Orthorhombic In3GaSb3As from first principles

In3GaSb3As was derived from In3GaP3As (Amm2; itself made from In4P3As by substitution) by replacing P by Sb.

How was it computed?
PBEsol: plane-wave DFT (Quantum ESPRESSO), gave the structure
PET-OMAD-S: machine-learned potential, relaxed for itself

Computing times, on virtual CPUs of a shared server
Method | k-points | One run
PBEsol (Quantum ESPRESSO) | 9×5×5 | 3.3 min on 8 CPUs
r2SCAN (VASP) | 9×5×5 | not given
PET-OMAD-S | n/a | under 1 s on 1 CPU
One run is the wall time to compute the 8-atom cell from scratch, at fixed geometry with those k-points, plus any analysis of its bands, orbitals and charges, which differs between methods.

The density of states is a broadened average over interpolated bands, and can be 20% or more from the value at the Fermi level itself. The orbitals' densities at the program's own Fermi level add up to more than the PBEsol density of states. Two such values in three are over 10% too low, and some by half.

Where are the atoms?
The crystal is orthorhombic (Amm2). Its primitive cell in POSCAR format:
In3GaSb3As
1.0
4.4547 0 0
0 4.4729 6.3172
0 -4.4729 6.3172
Sb Ga As In
3 1 1 3
Direct
0 0.3807 0.8601
0 0.8601 0.3807
0.5 0.8733 0.8733
0 0.4913 0.4913
0.5 0.3838 0.3838
0 0.0018 0.0018
0.5 0.0163 0.4927
0.5 0.4927 0.0163

What does the calculation predict?
Formation energy (eV/atom): PBEsol gives −0.073, PET-OMAD-S gives −0.077
Volume per atom (Å³): PBEsol gives 31.47, PET-OMAD-S gives 31.54
Bulk modulus (GPa): PET-OMAD-S gives 44
Density of states at E_F (states/eV per atom): PBEsol gives 0.08

It has no band gap in PBEsol.

What is known of its stability?
At 0 K, PET-OMAD-S finds no imaginary vibration in a supercell of 16 atoms.